Ca2LiGa3Al4 (P-4m2)

This crystal was derived from Ca2CuGa3Al4 (P-4m2) by replacing Cu by Li.

How was it computed?
The DFT code relaxed the cell in r2SCAN, with the DFT code's soft PAW datasets, plane waves to 500 eV, Gaussian smearing of 0.1 eV. A copy was also relaxed with the hybrid HSE06, PBEsol and the machine-learned potential PET-OMat-S.

Computing times, on virtual CPUs of a shared AMD EPYC server
Method | k-points | One run
r2SCAN | 8×8×3 | 42 s on 1 CPU
PBEsol | 8×8×3 | 30 s on 1 CPU
r2SCAN+rVV10 | 8×8×3 | 36 s on 1 CPU
HSE06 | 8×8×3 | 1.9 min on 4 CPUs
PET-OMat-S | n/a | under 1 s on 1 CPU
One run is the wall time to compute the 10-atom cell from scratch, at fixed geometry with those k-points, plus any analysis of its bands, orbitals and charges, which differs between methods.

HSE06 tends to make a metal's bands too wide and its moments too large, so a GGA is often nearer to measurement. The density of states is a broadened average over interpolated bands, and can be 20% or more from the value at the Fermi level itself.

Where are the atoms?
Tetragonal, P-4m2 (No. 115), with a = 4.217 Å, c = 11.194 Å
Al 1c (1/2, 1/2, 1/2), 1d (0, 0, 1/2), 2g (1/2, 0, 0.1350)
Ca 2g (0, 1/2, 0.2510)
Li 1a (0, 0, 0)
Ga 1b (1/2, 1/2, 0), 2g (1/2, 0, 0.3598)

What is known of its stability?
At 0 K, PBEsol finds no imaginary vibration at the zone centre.

What does the calculation predict?
Property | r2SCAN | HSE06 | PBEsol | PET-OMat-S
Formation energy (eV/atom) | −0.364 | −0.333 | −0.324 | −0.302
Volume per atom (Å³) | 19.90 | 20.14 | 19.57 | 20.34
Bulk modulus (GPa) | 58 | 56 | 57 | 50
Density of states at E_F (states/eV per atom) | 0.21 | 0.18 | 0.23 | n/a
Shear modulus (GPa) | 43 | 41 | 40 | 32
Debye temperature from elasticity (K) | 432 | 426 | 417 | 378
Highest phonon at Γ (cm⁻¹) | n/a | 419 | 421 | 401

It has no band gap in r2SCAN. It has none in HSE06 either.